Relaxed structures: Sc4FeCo3

Films of Sc4FeCo3 with (100) faces were cut to different thicknesses. Each has the bulk's composition, and bare surfaces. Indices refer to the conventional cell of the ordered crystal (I4/mmm). On the cubic axes of the simpler crystal in which Fe and Co aren't told apart, (100) is of the type {110}. The in-plane lattice was held at the bulk's, and all atoms relaxed.

The (100) surface of Sc4FeCo3 (I4/mmm), 4.3 Å film, spin-polarized, relaxed in r2SCAN:
16
Lattice="4.3819 0 0 0 12.3737 0 0 0 15.1689" pbc="T T F"
Sc 0 1.609 6.204
Sc 0 4.539 6.219
Sc 0 7.835 6.219
Sc 0 10.765 6.204
Co 2.191 3.115 6.843
Co 2.191 9.259 6.843
Fe 2.191 6.187 7.016
Co 2.191 0 7.073
Co 0 6.187 8.096
Fe 0 0 8.153
Co 0 3.072 8.326
Co 0 9.302 8.326
Sc 2.191 1.648 8.949
Sc 2.191 10.726 8.949
Sc 2.191 4.578 8.965
Sc 2.191 7.796 8.965

The (100) surface of Sc4FeCo3 (I4/mmm), 4.3 Å film, spin-polarized, relaxed in PBEsol:
16
Lattice="4.3431 0 0 0 12.2494 0 0 0 15.1689" pbc="T T F"
Sc 0 1.592 6.3
Sc 0 4.519 6.327
Sc 0 7.73 6.327
Sc 0 10.657 6.3
Co 2.172 3.117 6.874
Co 2.172 9.132 6.874
Co 2.172 0 7.039
Fe 2.172 6.125 7.028
Fe 0 0 8.141
Co 0 6.125 8.13
Co 0 3.007 8.295
Co 0 9.242 8.295
Sc 2.172 1.605 8.842
Sc 2.172 10.644 8.842
Sc 2.172 4.533 8.869
Sc 2.172 7.717 8.869

The (100) surface of Sc4FeCo3 (I4/mmm), 6.5 Å film, spin-polarized, relaxed in r2SCAN:
24
Lattice="4.3819 0 0 0 12.3737 0 0 0 17.3377" pbc="T T F"
Fe 2.191 6.187 6.336
Sc 0 1.58 6.373
Sc 0 4.618 6.423
Sc 0 7.756 6.423
Sc 0 10.793 6.373
Co 2.191 3.151 6.538
Co 2.191 9.223 6.538
Co 2.191 0 6.665
Fe 0 0 8.669
Sc 2.191 1.624 8.669
Co 0 3.113 8.669
Sc 2.191 4.658 8.669
Co 0 6.187 8.669
Sc 2.191 7.716 8.669
Co 0 9.26 8.669
Sc 2.191 10.75 8.669
Co 2.191 0 10.673
Co 2.191 3.151 10.8
Co 2.191 9.223 10.8
Sc 0 4.618 10.915
Sc 0 7.756 10.915
Sc 0 1.58 10.964
Fe 2.191 6.187 11.002
Sc 0 10.793 10.964

The (100) surface of Sc4FeCo3 (I4/mmm), 6.5 Å film, spin-polarized, relaxed in PBEsol:
24
Lattice="4.3431 0 0 0 12.2494 0 0 0 17.3377" pbc="T T F"
Sc 0 4.567 6.439
Sc 0 7.682 6.439
Sc 0 1.53 6.471
Fe 2.172 6.125 6.512
Sc 0 10.72 6.471
Co 2.172 0 6.688
Co 2.172 3.137 6.657
Co 2.172 9.113 6.657
Fe 0 0 8.669
Sc 2.172 1.535 8.669
Co 0 3.069 8.669
Sc 2.172 4.586 8.669
Co 0 6.125 8.669
Sc 2.172 7.664 8.669
Co 0 9.181 8.669
Sc 2.172 10.714 8.669
Co 2.172 0 10.649
Co 2.172 3.137 10.681
Co 2.172 9.113 10.681
Fe 2.172 6.125 10.826
Sc 0 1.53 10.866
Sc 0 4.567 10.899
Sc 0 7.682 10.899
Sc 0 10.72 10.866

The (100) surface of Sc4FeCo3 (I4/mmm), 8.7 Å film, spin-polarized, relaxed in r2SCAN:
32
Lattice="4.3819 0 0 0 12.3737 0 0 0 19.5066" pbc="T T F"
Fe 2.191 6.187 6.341
Sc 0 1.602 6.37
Sc 0 4.624 6.388
Sc 0 7.75 6.388
Sc 0 10.772 6.37
Co 2.191 3.156 6.524
Co 2.191 9.218 6.524
Co 2.191 0 6.628
Fe 0 0 8.468
Sc 2.191 1.587 8.646
Co 0 3.11 8.577
Co 0 6.187 8.595
Co 0 9.264 8.577
Sc 2.191 10.787 8.646
Sc 2.191 4.647 8.668
Sc 2.191 7.727 8.668
Sc 0 1.54 10.838
Sc 0 10.834 10.838
Co 2.191 0 10.911
Co 2.191 3.077 10.929
Sc 0 4.6 10.86
Sc 0 7.774 10.86
Co 2.191 9.297 10.929
Fe 2.191 6.187 11.039
Co 0 6.187 12.879
Co 0 3.031 12.982
Co 0 9.343 12.982
Sc 2.191 1.563 13.118
Sc 2.191 4.585 13.136
Sc 2.191 7.788 13.136
Sc 2.191 10.811 13.118
Fe 0 0 13.166

The (100) surface of Sc4FeCo3 (I4/mmm), 8.7 Å film, spin-polarized, relaxed in PBEsol:
32
Lattice="4.3431 0 0 0 12.2494 0 0 0 19.5066" pbc="T T F"
Sc 0 1.556 6.436
Sc 0 4.586 6.435
Sc 0 7.663 6.435
Sc 0 10.693 6.436
Fe 2.172 6.125 6.54
Co 2.172 0 6.727
Co 2.172 3.181 6.695
Co 2.172 9.069 6.695
Fe 0 0 8.521
Co 0 3.07 8.583
Co 0 6.125 8.61
Co 0 9.179 8.583
Sc 2.172 1.538 8.666
Sc 2.172 4.602 8.723
Sc 2.172 7.648 8.723
Sc 2.172 10.711 8.666
Sc 0 1.523 10.784
Sc 0 4.587 10.84
Sc 0 7.663 10.84
Sc 0 10.726 10.784
Co 2.172 0 10.897
Co 2.172 3.054 10.924
Co 2.172 9.195 10.924
Fe 2.172 6.125 10.985
Co 0 2.944 12.812
Co 0 6.125 12.78
Co 0 9.306 12.812
Fe 0 0 12.966
Sc 2.172 1.539 13.072
Sc 2.172 4.568 13.071
Sc 2.172 7.681 13.071
Sc 2.172 10.711 13.072

The (100) surface of Sc4FeCo3 (I4/mmm), 10.8 Å film, spin-polarized, relaxed in r2SCAN:
40
Lattice="4.3819 0 0 0 12.3737 0 0 0 21.6755" pbc="T T F"
Sc 0 1.611 6.247
Fe 2.191 6.187 6.245
Sc 0 10.763 6.247
Sc 0 4.615 6.306
Sc 0 7.759 6.306
Co 2.191 3.141 6.466
Co 2.191 9.232 6.466
Co 2.191 0 6.715
Fe 0 0 8.337
Co 0 3.106 8.532
Co 0 6.187 8.548
Co 0 9.268 8.532
Sc 2.191 1.62 8.632
Sc 2.191 4.657 8.566
Sc 2.191 7.717 8.566
Sc 2.191 10.753 8.632
Co 2.191 0 10.838
Sc 0 1.563 10.838
Co 2.191 3.14 10.838
Sc 0 4.641 10.838
Fe 2.191 6.187 10.838
Sc 0 7.733 10.838
Co 2.191 9.234 10.838
Sc 0 10.81 10.838
Sc 2.191 1.62 13.043
Sc 2.191 10.753 13.043
Co 0 3.106 13.144
Sc 2.191 4.657 13.109
Co 0 6.187 13.128
Sc 2.191 7.717 13.109
Co 0 9.268 13.144
Fe 0 0 13.338
Co 2.191 0 14.961
Co 2.191 3.141 15.209
Co 2.191 9.232 15.209
Sc 0 1.611 15.428
Sc 0 4.615 15.369
Fe 2.191 6.187 15.431
Sc 0 7.759 15.369
Sc 0 10.763 15.428

The (100) surface of Sc4FeCo3 (I4/mmm), 10.8 Å film, spin-polarized, relaxed in PBEsol:
40
Lattice="4.3431 0 0 0 12.2494 0 0 0 21.6755" pbc="T T F"
Sc 0 4.577 6.431
Sc 0 7.672 6.431
Sc 0 1.545 6.47
Fe 2.172 6.125 6.506
Sc 0 10.705 6.47
Co 2.172 0 6.725
Co 2.172 3.163 6.68
Co 2.172 9.086 6.68
Fe 0 0 8.587
Co 0 3.066 8.609
Co 0 6.125 8.607
Co 0 9.183 8.609
Sc 2.172 1.529 8.676
Sc 2.172 4.601 8.692
Sc 2.172 7.649 8.692
Sc 2.172 10.72 8.676
Co 2.172 0 10.838
Sc 0 1.525 10.838
Co 2.172 3.066 10.838
Sc 0 4.605 10.838
Fe 2.172 6.125 10.838
Sc 0 7.644 10.838
Co 2.172 9.183 10.838
Sc 0 10.725 10.838
Sc 2.172 1.529 13
Sc 2.172 4.601 12.983
Sc 2.172 7.649 12.983
Sc 2.172 10.72 13
Fe 0 0 13.089
Co 0 3.066 13.066
Co 0 6.125 13.069
Co 0 9.183 13.066
Co 2.172 0 14.951
Co 2.172 3.163 14.996
Co 2.172 9.086 14.996
Sc 0 1.545 15.205
Sc 0 4.577 15.245
Fe 2.172 6.125 15.17
Sc 0 7.672 15.245
Sc 0 10.705 15.205
